Relaxed structures: Nb4N3

The amount of Pb in Nb4N3 was varied, by putting it in place of one Nb atom (5-fold site) in cells of 35, 14 and 7 atoms. In each cell the atoms and the lattice relaxed.

Nb4N3 (I4/mmm), relaxed in PBEsol (our DFT code):
{"group": "I4/mmm", "cell": {"a": 4.361, "c": 8.585}, "sites": [["N", "2a", 0, 0, 0], ["N", "4d", 0, 0.5, 0.25], ["Nb", "4c", 0, 0.5, 0], ["Nb", "4e", 0, 0, 0.2528]]}

Nb4N3 (I4/mmm), relaxed in rev-vdW-DF2 (VASP):
{"group": "I4/mmm", "cell": {"a": 4.413, "c": 8.676}, "sites": [["N", "2a", 0, 0, 0], ["N", "4d", 0, 0.5, 0.25], ["Nb", "4c", 0, 0.5, 0], ["Nb", "4e", 0, 0, 0.2564]]}

Nb4N3 (I4/mmm), relaxed in OFR2 (VASP):
{"group": "I4/mmm", "cell": {"a": 4.377, "c": 8.593}, "sites": [["N", "2a", 0, 0, 0], ["N", "4d", 0, 0.5, 0.25], ["Nb", "4c", 0, 0.5, 0], ["Nb", "4e", 0, 0, 0.2572]]}

Nb4N3 (I4/mmm), relaxed in HSEsol (our DFT code):
{"group": "I4/mmm", "cell": {"a": 4.344, "c": 8.512}, "sites": [["N", "2a", 0, 0, 0], ["N", "4d", 0, 0.5, 0.25], ["Nb", "4c", 0, 0.5, 0], ["Nb", "4e", 0, 0, 0.2577]]}

Pb substituting for Nb (5-fold site) in Nb4N3 (I4/mmm), 5% Pb, relaxed in PBEsol (our DFT code):
{"group": "I4", "cell": {"a": 9.841, "c": 8.599}, "sites": [["N", "2a", 0, 0, 0.0033], ["N", "4b", 0, 0.5, 0.2464], ["N", "8c", 0.1007, 0.6983, 0.4985], ["N", "8c", 0.104, 0.1961, 0.7487], ["N", "8c", 0.1053, 0.2101, 0.2426], ["Nb", "2a", 0, 0, 0.7457], ["Nb", "4b", 0, 0.5, 0.4969], ["Nb", "8c", 0.0931, 0.7001, 0.75], ["Nb", "8c", 0.101, 0.6947, 0.2458], ["Nb", "8c", 0.1015, 0.1971, 0.9983], ["Nb", "8c", 0.1062, 0.2108, 0.5018], ["Pb", "2a", 0, 0, 0.321]]}

Pb substituting for Nb (5-fold site) in Nb4N3 (I4/mmm), 5% Pb, relaxed in r2SCAN (our DFT code):
{"group": "I4", "cell": {"a": 9.917, "c": 8.641}, "sites": [["N", "2a", 0, 0, 0.9961], ["N", "4b", 0, 0.5, 0.2474], ["N", "8c", 0.1014, 0.6978, 0.4973], ["N", "8c", 0.1033, 0.196, 0.7501], ["N", "8c", 0.1049, 0.2096, 0.2432], ["Nb", "2a", 0, 0, 0.7344], ["Nb", "4b", 0, 0.5, 0.4975], ["Nb", "8c", 0.0938, 0.6997, 0.7546], ["Nb", "8c", 0.1004, 0.196, 0.9995], ["Nb", "8c", 0.1013, 0.6957, 0.2383], ["Nb", "8c", 0.1075, 0.2129, 0.5034], ["Pb", "2a", 0, 0, 0.3335]]}

Pb substituting for Nb (5-fold site) in Nb4N3 (I4/mmm), 5% Pb, relaxed in HSE06 (our DFT code):
{"group": "I4", "cell": {"a": 9.852, "c": 8.584}, "sites": [["N", "2a", 0, 0, 0.996], ["N", "4b", 0, 0.5, 0.2467], ["N", "8c", 0.1009, 0.6976, 0.498], ["N", "8c", 0.103, 0.1963, 0.75], ["N", "8c", 0.1049, 0.2086, 0.2431], ["Nb", "2a", 0, 0, 0.7343], ["Nb", "4b", 0, 0.5, 0.4972], ["Nb", "8c", 0.0942, 0.6993, 0.756], ["Nb", "8c", 0.1008, 0.6951, 0.2385], ["Nb", "8c", 0.101, 0.1963, 0.9989], ["Nb", "8c", 0.1073, 0.2116, 0.5034], ["Pb", "2a", 0, 0, 0.33]]}

Pb substituting for Nb (5-fold site) in Nb4N3 (I4/mmm), 5% Pb, relaxed in HSEsol (our DFT code):
{"group": "I4", "cell": {"a": 9.792, "c": 8.541}, "sites": [["N", "2a", 0, 0, 0.9982], ["N", "4b", 0, 0.5, 0.2465], ["N", "8c", 0.1011, 0.6978, 0.4984], ["N", "8c", 0.1031, 0.1963, 0.7497], ["N", "8c", 0.1045, 0.2082, 0.2429], ["Nb", "2a", 0, 0, 0.7373], ["Nb", "4b", 0, 0.5, 0.497], ["Nb", "8c", 0.0941, 0.6995, 0.7547], ["Nb", "8c", 0.1009, 0.1967, 0.9986], ["Nb", "8c", 0.1011, 0.6949, 0.2406], ["Nb", "8c", 0.1062, 0.2107, 0.5028], ["Pb", "2a", 0, 0, 0.327]]}

Pb substituting for Nb (5-fold site) in Nb4N3 (I4/mmm), 12.5% Pb, relaxed in PBEsol (our DFT code):
14
Lattice="2.2508 2.2508 -4.2925 2.2508 2.2508 4.2925 4.4477 -4.4477 0" pbc="T T T"
N 2.251 2.251 -4.286
Nb 4.475 0.027 -2.23
Pb 2.251 2.251 -1.528
Nb 4.31 -2.241 -0.014
Nb 2.207 -0.138 -0.014
N 4.475 0.027 -0.041
Nb 6.742 0.192 -0.014
Nb 4.64 2.295 -0.014
N 4.478 -2.126 2.053
N 2.322 0.03 2.053
Nb 4.475 0.027 2.14
N 6.627 0.024 2.053
N 4.472 2.18 2.053
Nb 2.251 2.251 2.084

Pb substituting for Nb (5-fold site) in Nb4N3 (I4/mmm), 12.5% Pb, relaxed in r2SCAN (our DFT code):
14
Lattice="2.2779 2.2779 -4.3111 2.2779 2.2779 4.3111 4.4857 -4.4857 0" pbc="T T T"
Nb 4.521 0.035 -2.284
Pb 2.278 2.278 -1.419
N 4.521 0.035 -0.052
Nb 4.314 -2.266 -0.007
Nb 2.22 -0.171 -0.007
Nb 6.822 0.241 -0.007
Nb 4.727 2.336 -0.007
Nb 2.278 2.278 2.02
N 4.522 -2.131 2.062
N 2.355 0.037 2.062
N 6.687 0.033 2.062
N 4.519 2.201 2.062
Nb 4.521 0.035 2.185
N 2.278 2.278 4.263

Pb substituting for Nb (5-fold site) in Nb4N3 (I4/mmm), 12.5% Pb, relaxed in HSE06 (our DFT code):
14
Lattice="2.2626 2.2626 -4.2835 2.2626 2.2626 4.2835 4.4557 -4.4557 0" pbc="T T T"
Nb 4.49 0.035 -2.273
Pb 2.263 2.263 -1.431
Nb 4.295 -2.247 -0.009
Nb 2.209 -0.161 -0.009
N 4.49 0.035 -0.048
Nb 6.772 0.23 -0.009
Nb 4.686 2.317 -0.009
N 4.491 -2.116 2.046
N 2.339 0.036 2.046
N 6.641 0.034 2.046
N 4.49 2.186 2.046
Nb 2.263 2.263 2.007
Nb 4.49 0.035 2.189
N 2.263 2.263 4.256

Pb substituting for Nb (5-fold site) in Nb4N3 (I4/mmm), 12.5% Pb, relaxed in HSEsol (our DFT code):
14
Lattice="2.2434 2.2434 -4.2632 2.2434 2.2434 4.2632 4.4264 -4.4264 0" pbc="T T T"
Nb 4.457 0.03 -2.255
Pb 2.243 2.243 -1.451
Nb 4.277 -2.23 -0.011
Nb 2.197 -0.15 -0.011
N 4.457 0.03 -0.044
Nb 6.717 0.21 -0.011
Nb 4.636 2.29 -0.011
N 4.459 -2.113 2.038
N 2.313 0.032 2.038
N 6.6 0.028 2.038
Nb 2.243 2.243 2.011
N 4.455 2.174 2.038
Nb 4.457 0.03 2.174
N 2.243 2.243 4.248

Pb substituting for Nb (5-fold site) in Nb4N3 (I4/mmm), 25% Pb, relaxed in PBEsol (our DFT code):
7
Lattice="0 -4.5285 0 -4.5285 0 0 2.2642 -2.2642 -4.3837" pbc="T T T"
Nb -2.264 -4.528 -4.369
Nb 0 -2.264 -4.369
N -2.264 -4.528 -2.336
Nb 0 -4.528 -2.331
N 0 -2.264 -2.336
Pb -2.264 -2.264 -1.722
N 0 -4.528 -0.072

Pb substituting for Nb (5-fold site) in Nb4N3 (I4/mmm), 25% Pb, relaxed in rev-vdW-DF2 (VASP):
7
Lattice="0 -4.5577 0 -4.5577 0 0 2.2789 -2.2789 -4.485" pbc="T T T"
Nb -2.279 -4.558 -4.438
Nb 0 -2.279 -4.438
Nb 0 -4.558 -2.459
N -2.279 -4.558 -2.384
N 0 -2.279 -2.384
Pb -2.279 -2.279 -1.721
N 0 -4.558 -0.116
